Cs2KNiF5 (P4/mbm)

The starting structure is that of RbK2PdF5 (P4/mbm), with Pd replaced by Ni, K replaced by Cs, and Rb replaced by K.

VASP relaxed the atoms and the lattice in PBE+U, with PBE PAW potentials (F, K_sv, Ni_pv, Cs_sv), a 520 eV cutoff, Gaussian smearing of 0.05 eV, U = 6.2 eV on Ni d and 3×3×4 k-points along the computed cell's own vectors. r2SCAN was run once at that geometry, with no U, from the same starting spins. The spins are collinear and spin–orbit coupling is left out, so no moment has an orbital part. An atom's moment is the part within a sphere round it, so the atoms' moments needn't add up to the cell's. In a test, such moments on V to Ni lay typically 0.2 to 0.4 μB from measured ordered moments. In a test, a search of spin orders like the one below ended with antiparallel spins for three in four known antiferromagnets, and with parallel ones for seven in eight ferromagnets.

Computing times, on virtual CPUs of a shared Intel Xeon server
Method | k-points | Work | Runs | Total CPU time
PBE+U (VASP) | 3×3×4 | 1 cell of 18 atoms, relaxed | 3 | 81 min
r2SCAN (VASP) | 3×3×4 | 1 cell of 18 atoms, fixed geometry | 1 | 6.4 h
A total includes any relaxation, mostly from another method's geometry, and further runs for band edges, spin states, other properties or references, whose cells and meshes can differ.

A machine-learned potential finds that the relaxed structure, once disturbed, distorts and gains about 70 meV per atom or more. The PBE+U formation energy is against the pure elements, each relaxed by the same method but with no U on Ni. It includes the fitted corrections of Wang et al. (2021) that the Materials Project uses: −0.462 eV for each F and −2.541 eV for each Ni. In a test on known compounds, such values lay typically 0.05 eV per atom from measured enthalpies, and over 0.18 in one case of ten. It doesn't show whether the crystal is stable against other compounds.

Net spin moment of the 18-atom cell: PBE+U gives 4.00 μB, r2SCAN gives 4.00 μB
Formation energy: PBE+U gives −2.555 eV/atom
Volume: PBE+U gives 22.82 Å³ per atom

In PBE+U the state given has parallel spins, and a gap at the computed k-points. Its spins started with sizes of 3 μB on Ni. The crystal was first relaxed from a start with parallel spins, and one other pattern of signs was then tried at that geometry. The first state is the one given. The other had antiparallel spins that cancel, and lay within 1 meV per atom of Ni of it, above or below. So small a difference leaves the true order open. The relaxation kept the symmetry of the atoms and their starting spins. Any distortions of under 0.02 Å were then averaged out.

The crystal is tetragonal, P4/mbm (No. 127), with a = 7.795 Å, c = 6.760 Å. These and the sites are of the conventional cell, and the computed one has 18 atoms.

Element | Site | Position | Spin moment in PBE+U (μB) | Spin moment in r2SCAN (μB)
F | 8k | 0.3756, 0.1244, 0.1947 | 0.06 | 0.04
F | 2b | 0, 0, 1/2 | 0.00 | 0.00
K | 2a | 0, 0, 0 | 0.00 | 0.00
Ni | 2d | 0, 1/2, 0 | 1.78 | 1.72
Cs | 4h | 0.1775, 0.3225, 1/2 | 0.00 | 0.00